Relaxed structures: TiRuFeGe

A uniaxial stress strained TiRuFeGe along [001]. Positive strain is tensile. The atoms and the rest of the lattice relaxed, so that the only stress is the imposed one.

TiRuFeGe (F-43m), relaxed in HSE06 (our DFT code):
{"group": "F-43m", "cell": {"a": 5.891}, "sites": [["Fe", "4d", 0.25, 0.25, 0.75], ["Ge", "4b", 0, 0, 0.5], ["Ru", "4c", 0.25, 0.25, 0.25], ["Ti", "4a", 0, 0, 0]]}

TiRuFeGe (F-43m), relaxed in WC (Quantum ESPRESSO):
{"group": "F-43m", "cell": {"a": 5.89}, "sites": [["Fe", "4c", 0.25, 0.25, 0.25], ["Ge", "4b", 0, 0, 0.5], ["Ru", "4d", 0.25, 0.25, 0.75], ["Ti", "4a", 0, 0, 0]]}

TiRuFeGe (F-43m), relaxed in revTPSS (VASP):
{"group": "F-43m", "cell": {"a": 5.875}, "sites": [["Fe", "4c", 0.25, 0.25, 0.25], ["Ge", "4b", 0, 0, 0.5], ["Ru", "4d", 0.25, 0.25, 0.75], ["Ti", "4a", 0, 0, 0]]}

TiRuFeGe (F-43m), relaxed in HISS (our DFT code):
{"group": "F-43m", "cell": {"a": 5.869}, "sites": [["Fe", "4d", 0.25, 0.25, 0.75], ["Ge", "4b", 0, 0, 0.5], ["Ru", "4c", 0.25, 0.25, 0.25], ["Ti", "4a", 0, 0, 0]]}

TiRuFeGe (F-43m), -1.5% uniaxial strain along [001], relaxed in HSE06 (our DFT code):
{"group": "I-4m2", "cell": {"a": 4.182, "c": 5.803}, "sites": [["Fe", "2d", 0, 0.5, 0.75], ["Ge", "2b", 0, 0, 0.5], ["Ru", "2c", 0, 0.5, 0.25], ["Ti", "2a", 0, 0, 0]]}

TiRuFeGe (F-43m), -1.5% uniaxial strain along [001], relaxed in PBEsol (our DFT code):
{"group": "I-4m2", "cell": {"a": 4.176, "c": 5.792}, "sites": [["Fe", "2d", 0, 0.5, 0.75], ["Ge", "2b", 0, 0, 0.5], ["Ru", "2c", 0, 0.5, 0.25], ["Ti", "2a", 0, 0, 0]]}

TiRuFeGe (F-43m), -1.5% uniaxial strain along [001], relaxed in r2SCAN (our DFT code):
{"group": "I-4m2", "cell": {"a": 4.194, "c": 5.818}, "sites": [["Fe", "2d", 0, 0.5, 0.75], ["Ge", "2b", 0, 0, 0.5], ["Ru", "2c", 0, 0.5, 0.25], ["Ti", "2a", 0, 0, 0]]}

TiRuFeGe (F-43m), -1.5% uniaxial strain along [001], relaxed in revTPSS (VASP):
{"group": "I-4m2", "cell": {"a": 4.172, "c": 5.787}, "sites": [["Fe", "2d", 0, 0.5, 0.75], ["Ge", "2b", 0, 0, 0.5], ["Ru", "2c", 0, 0.5, 0.25], ["Ti", "2a", 0, 0, 0]]}

TiRuFeGe (F-43m), -1.5% uniaxial strain along [001], relaxed in HISS (our DFT code):
{"group": "I-4m2", "cell": {"a": 4.166, "c": 5.781}, "sites": [["Fe", "2c", 0, 0.5, 0.25], ["Ge", "2b", 0, 0, 0.5], ["Ru", "2d", 0, 0.5, 0.75], ["Ti", "2a", 0, 0, 0]]}

TiRuFeGe (F-43m), +1.5% uniaxial strain along [001], relaxed in HSE06 (our DFT code):
{"group": "I-4m2", "cell": {"a": 4.15, "c": 5.979}, "sites": [["Fe", "2d", 0, 0.5, 0.75], ["Ge", "2b", 0, 0, 0.5], ["Ru", "2c", 0, 0.5, 0.25], ["Ti", "2a", 0, 0, 0]]}

TiRuFeGe (F-43m), +1.5% uniaxial strain along [001], relaxed in PBEsol (our DFT code):
{"group": "I-4m2", "cell": {"a": 4.141, "c": 5.969}, "sites": [["Fe", "2d", 0, 0.5, 0.75], ["Ge", "2b", 0, 0, 0.5], ["Ru", "2c", 0, 0.5, 0.25], ["Ti", "2a", 0, 0, 0]]}

TiRuFeGe (F-43m), +1.5% uniaxial strain along [001], relaxed in r2SCAN (our DFT code):
{"group": "I-4m2", "cell": {"a": 4.161, "c": 5.996}, "sites": [["Fe", "2d", 0, 0.5, 0.75], ["Ge", "2b", 0, 0, 0.5], ["Ru", "2c", 0, 0.5, 0.25], ["Ti", "2a", 0, 0, 0]]}

TiRuFeGe (F-43m), +1.5% uniaxial strain along [001], relaxed in revTPSS (VASP):
{"group": "I-4m2", "cell": {"a": 4.137, "c": 5.964}, "sites": [["Fe", "2d", 0, 0.5, 0.75], ["Ge", "2b", 0, 0, 0.5], ["Ru", "2c", 0, 0.5, 0.25], ["Ti", "2a", 0, 0, 0]]}

TiRuFeGe (F-43m), +1.5% uniaxial strain along [001], relaxed in HISS (our DFT code):
{"group": "I-4m2", "cell": {"a": 4.134, "c": 5.957}, "sites": [["Fe", "2d", 0, 0.5, 0.75], ["Ge", "2b", 0, 0, 0.5], ["Ru", "2c", 0, 0.5, 0.25], ["Ti", "2a", 0, 0, 0]]}

TiRuFeGe (F-43m), +3% uniaxial strain along [001], relaxed in HSE06 (our DFT code):
{"group": "I-4m2", "cell": {"a": 4.134, "c": 6.068}, "sites": [["Fe", "2d", 0, 0.5, 0.75], ["Ge", "2b", 0, 0, 0.5], ["Ru", "2c", 0, 0.5, 0.25], ["Ti", "2a", 0, 0, 0]]}

TiRuFeGe (F-43m), +3% uniaxial strain along [001], relaxed in PBEsol (our DFT code):
{"group": "I-4m2", "cell": {"a": 4.124, "c": 6.057}, "sites": [["Fe", "2d", 0, 0.5, 0.75], ["Ge", "2b", 0, 0, 0.5], ["Ru", "2c", 0, 0.5, 0.25], ["Ti", "2a", 0, 0, 0]]}

TiRuFeGe (F-43m), +3% uniaxial strain along [001], relaxed in r2SCAN (our DFT code):
{"group": "I-4m2", "cell": {"a": 4.145, "c": 6.084}, "sites": [["Fe", "2d", 0, 0.5, 0.75], ["Ge", "2b", 0, 0, 0.5], ["Ru", "2c", 0, 0.5, 0.25], ["Ti", "2a", 0, 0, 0]]}

TiRuFeGe (F-43m), +3% uniaxial strain along [001], relaxed in WC (Quantum ESPRESSO):
{"group": "I-4m2", "cell": {"a": 4.131, "c": 6.067}, "sites": [["Fe", "2d", 0, 0.5, 0.75], ["Ge", "2b", 0, 0, 0.5], ["Ru", "2c", 0, 0.5, 0.25], ["Ti", "2a", 0, 0, 0]]}

TiRuFeGe (F-43m), +3% uniaxial strain along [001], relaxed in revTPSS (VASP):
{"group": "I-4m2", "cell": {"a": 4.121, "c": 6.052}, "sites": [["Fe", "2d", 0, 0.5, 0.75], ["Ge", "2b", 0, 0, 0.5], ["Ru", "2c", 0, 0.5, 0.25], ["Ti", "2a", 0, 0, 0]]}

TiRuFeGe (F-43m), +3% uniaxial strain along [001], relaxed in HISS (our DFT code):
{"group": "I-4m2", "cell": {"a": 4.119, "c": 6.045}, "sites": [["Fe", "2d", 0, 0.5, 0.75], ["Ge", "2b", 0, 0, 0.5], ["Ru", "2c", 0, 0.5, 0.25], ["Ti", "2a", 0, 0, 0]]}

TiRuFeGe (F-43m), +3% uniaxial strain along [001], other dimensions held, relaxed in HSE06 (our DFT code):
{"group": "I-4m2", "cell": {"a": 4.166, "c": 6.068}, "sites": [["Fe", "2d", 0, 0.5, 0.75], ["Ge", "2b", 0, 0, 0.5], ["Ru", "2c", 0, 0.5, 0.25], ["Ti", "2a", 0, 0, 0]]}

TiRuFeGe (F-43m), +3% uniaxial strain along [001], other dimensions held, relaxed in PBEsol (our DFT code):
{"group": "I-4m2", "cell": {"a": 4.158, "c": 6.057}, "sites": [["Fe", "2d", 0, 0.5, 0.75], ["Ge", "2b", 0, 0, 0.5], ["Ru", "2c", 0, 0.5, 0.25], ["Ti", "2a", 0, 0, 0]]}

TiRuFeGe (F-43m), +3% uniaxial strain along [001], other dimensions held, relaxed in r2SCAN (our DFT code):
{"group": "I-4m2", "cell": {"a": 4.177, "c": 6.084}, "sites": [["Fe", "2d", 0, 0.5, 0.75], ["Ge", "2b", 0, 0, 0.5], ["Ru", "2c", 0, 0.5, 0.25], ["Ti", "2a", 0, 0, 0]]}

TiRuFeGe (F-43m), +3% uniaxial strain along [001], other dimensions held, relaxed in revTPSS (VASP):
{"group": "I-4m2", "cell": {"a": 4.155, "c": 6.052}, "sites": [["Fe", "2d", 0, 0.5, 0.75], ["Ge", "2b", 0, 0, 0.5], ["Ru", "2c", 0, 0.5, 0.25], ["Ti", "2a", 0, 0, 0]]}

TiRuFeGe (F-43m), +3% uniaxial strain along [001], other dimensions held, relaxed in HISS (our DFT code):
{"group": "I-4m2", "cell": {"a": 4.15, "c": 6.045}, "sites": [["Fe", "2d", 0, 0.5, 0.75], ["Ge", "2b", 0, 0, 0.5], ["Ru", "2c", 0, 0.5, 0.25], ["Ti", "2a", 0, 0, 0]]}
